Relaxed structures: AsOF

In AsOF, one As atom in 12 was replaced by P or Ni. All runs used one cell of 36 atoms, in which the atoms and the lattice relaxed.

AsOF (Cc), relaxed in r2SCAN+rVV10:
{"group": "Cc", "cell": {"a": 4.549, "b": 9.198, "c": 4.555, "beta": 94.09}, "sites": [["As", "4a", 0.0055, 0.1186, 0.9974], ["F", "4a", 0.3976, 0.1163, 0.0367], ["O", "4a", 0.4707, 0.4349, 0.1233]]}

P substituting for As in AsOF (Cc), 1 in 12, relaxed in r2SCAN+rVV10:
36
Lattice="0.4476 -0.0073 -9.1009 6.6418 -4.6206 4.3645 -6.5798 -4.5426 -4.3707" pbc="T T T"
F -3.531 -5.601 -11.364
O -1.612 -5.191 -9.603
F -3.53 -3.456 -9.171
As 0.45 -8.092 -9.093
As -1.761 -3.505 -9.012
O 2.82 -4.05 -7.546
O 0.551 -8.578 -7.394
O -1.716 -4.001 -7.318
F 0.842 -5.677 -7.021
As 2.611 -5.736 -6.883
F -3.757 -5.568 -6.934
As 0.305 -1.105 -6.808
As -1.997 -5.679 -6.729
O 2.707 -5.185 -5.215
O 0.429 -0.618 -5.112
O -1.935 -5.166 -5.039
F 0.721 -3.553 -4.776
F 5.253 -3.569 -4.835
As 2.492 -3.492 -4.647
F -3.845 -3.431 -4.601
As 0.314 -8.087 -4.543
As -2.069 -3.473 -4.47
O 2.586 -3.958 -2.948
O 0.346 -8.578 -2.84
O -2.002 -3.97 -2.771
F 5.167 -5.687 -2.543
F 0.626 -5.607 -2.44
As 2.398 -5.623 -2.33
As 0.067 -1.099 -2.26
As -2.207 -5.663 -2.205
O 2.476 -5.105 -0.622
O 0.117 -0.61 -0.56
F 5.139 -3.531 -0.348
F 0.633 -3.587 -0.131
P 2.251 -3.611 0.01
F 4.931 -5.673 1.944

P substituting for As in AsOF (Cc), 1 in 12, relaxed in rVV10:
36
Lattice="0.4049 -0.0185 -9.1203 6.6169 -4.7716 4.3982 -6.5686 -4.7212 -4.4157" pbc="T T T"
F -3.59 -5.929 -11.414
O -1.65 -5.4 -9.596
F -3.568 -3.5 -9.255
As 0.439 -8.407 -9.134
As -1.746 -3.652 -9.046
O 2.75 -4.197 -7.519
O 0.486 -8.893 -7.391
O -1.76 -4.144 -7.307
F 0.777 -6.003 -7.058
F -3.798 -5.88 -7.035
As 2.605 -5.953 -6.885
As -1.981 -5.889 -6.756
As 0.314 -1.15 -6.825
O 2.645 -5.388 -5.177
O 0.379 -0.654 -5.086
O -2.002 -5.368 -5.024
F 0.663 -3.58 -4.854
F 5.171 -3.595 -4.876
F -1.473 -8.252 -4.8
As 2.495 -3.624 -4.663
F -3.877 -3.442 -4.658
As 0.328 -8.386 -4.573
As -2.045 -3.613 -4.496
O 2.517 -4.079 -2.917
O 0.29 -8.88 -2.824
O -2.027 -4.11 -2.753
F 5.088 -5.985 -2.566
F 0.581 -5.918 -2.491
As 2.41 -5.807 -2.334
As 0.101 -1.135 -2.277
As -2.159 -5.866 -2.222
O 2.42 -5.285 -0.577
O 0.094 -0.65 -0.531
F 0.602 -3.627 -0.135
P 2.268 -3.745 0.031
F 4.879 -5.978 1.919

Ni substituting for As in AsOF (Cc), 1 in 12, spin-polarized, relaxed in r2SCAN+rVV10:
36
Lattice="0.0347 -0.2002 -9.0702 6.788 -4.6482 4.5476 -6.6236 -4.6217 -4.7819" pbc="T T T"
F -3.889 -5.79 -11.504
O -2.014 -5.472 -9.662
F -4 -3.76 -9.409
As -2.278 -3.845 -8.996
O 0.309 -8.755 -7.658
F 0.474 -5.648 -7.27
O -2.586 -4.48 -7.332
As 2.286 -5.679 -7.148
As 0.051 -1.182 -6.843
As -2.052 -6.02 -6.628
F -3.782 -6.575 -5.964
O 2.381 -5.296 -5.411
O -1.681 -5.309 -5.08
O 0.043 -0.657 -5.144
As 0.076 -8.227 -4.835
As 2.379 -3.622 -4.793
F 0.602 -3.486 -4.79
F -3.814 -3.792 -4.712
F 5.096 -3.699 -4.711
As -2.057 -3.599 -4.574
O 0.191 -8.658 -3.129
O 2.545 -4.13 -3.107
O -1.921 -4.036 -2.873
F 0.557 -5.76 -2.637
As 2.336 -5.834 -2.553
F 5.065 -5.942 -2.468
As -2.156 -5.726 -2.31
F -1.663 -1.282 -2.275
As 0.096 -1.089 -2.273
O 2.531 -5.336 -0.893
F 0.439 -3.265 -0.723
O 0.222 -0.526 -0.599
Ni 2.172 -3.623 -0.418
As 0.213 -8.105 -0.3
F 4.906 -3.588 -0.146
O 2.455 -3.825 1.382

Ni substituting for As in AsOF (Cc), 1 in 12, spin-polarized, relaxed in rVV10:
36
Lattice="0.0985 -0.2685 -9.0964 6.6806 -4.703 4.4788 -6.5816 -4.8359 -4.7791" pbc="T T T"
F -3.847 -6.151 -11.597
O -1.978 -5.722 -9.685
F -3.922 -3.813 -9.511
As -2.142 -4.007 -9.101
O 0.229 -9.065 -7.7
F 0.442 -5.953 -7.371
O -2.467 -4.576 -7.375
As 2.325 -5.874 -7.213
F -1.684 -1.548 -7.074
As 0.139 -1.281 -6.85
As -1.99 -6.19 -6.688
F -3.821 -6.795 -6.086
O 2.363 -5.492 -5.427
O -1.69 -5.494 -5.075
O 0.059 -0.752 -5.107
As 0.093 -8.538 -4.894
F 5.001 -3.723 -4.88
F 0.544 -3.558 -4.908
F -3.86 -3.839 -4.792
As 2.385 -3.762 -4.846
As -2.032 -3.717 -4.616
O 0.178 -8.969 -3.147
O 2.485 -4.254 -3.107
O -1.946 -4.158 -2.873
F 0.518 -6.044 -2.575
As 2.364 -6.013 -2.558
As -2.111 -5.916 -2.351
F -1.726 -1.38 -2.325
As 0.094 -1.19 -2.236
O 2.596 -5.47 -0.866
F 0.433 -3.382 -0.772
Ni 2.237 -3.698 -0.487
O 0.152 -0.603 -0.524
As 0.156 -8.376 -0.366
F 4.816 -3.571 -0.25
O 2.394 -3.907 1.369
